Crystal record: Ba2Sr2Ga12Al3In (I4mm)

This crystal was modelled from BaGa3Al (I4mm) by making a 1 + 1 superlattice of Ba and Sr (100) planes, then replacing 25% of the Al by In in an ordered pattern.

VASP relaxed the cell in r2SCAN, with PBE PAW potentials (Al, Ga_d, Sr_sv, In_d, Ba_sv_GW), a 520 eV cutoff, Gaussian smearing of 0.1 eV. A copy was also relaxed with PBEsol (GPAW) and the machine-learned potential PET-OMat-S.

Computing times, on virtual CPUs of a shared Intel Xeon server
Method | k-points | One run
r2SCAN (VASP) | 5×5×5 | not given
r2SCAN (GPAW) | 5×5×5 | 27 min on 8 CPUs
PBEsol (GPAW) | 5×5×5 | 3.4 min on 8 CPUs
PET-OMat-S | n/a | under 1 s on 1 CPU
One run is the wall time to compute the 20-atom cell from scratch, at fixed geometry with those k-points, plus any analysis of its bands, orbitals and charges, which differs between methods.

In a related crystal, the density of states within 0.4 eV of E_F still moved on a denser k-mesh. The density of states is a broadened average over interpolated bands, and can be 20% or more from the value at the Fermi level itself.

The crystal is tetragonal, I4mm (No. 107), with a = 6.420 Å, c = 21.786 Å. Its sites are In 2a (0, 0, 0.3128); Al 2a (0, 0, 0.8111), 4b (0, 1/2, 0.0611); Ga 2a (0, 0, 0.1857), 2a (0, 0, 0.6904), 4b (0, 1/2, 0.4439), 8c (0.254, 0.254, 0.1236), 8c (0.261, 0.261, 0.3800); Sr 2a (0, 0, 0.4974), 2a (0, 0, 0.0033); Ba 4b (0, 1/2, 0.2480).

Method | Formation energy (eV/atom) | Volume per atom (Å³) | Bulk modulus (GPa) | Density of states within 0.4 eV of E_F (states/eV per atom)
r2SCAN | −0.438 | 22.44 | n/a | 0.29
PBEsol | −0.396 | 22.18 | n/a | 0.30
PET-OMat-S | −0.387 | 23.18 | 46 | n/a

It has no band gap in r2SCAN.

At 0 K, PET-OMat-S finds no imaginary vibration in a supercell of 80 atoms.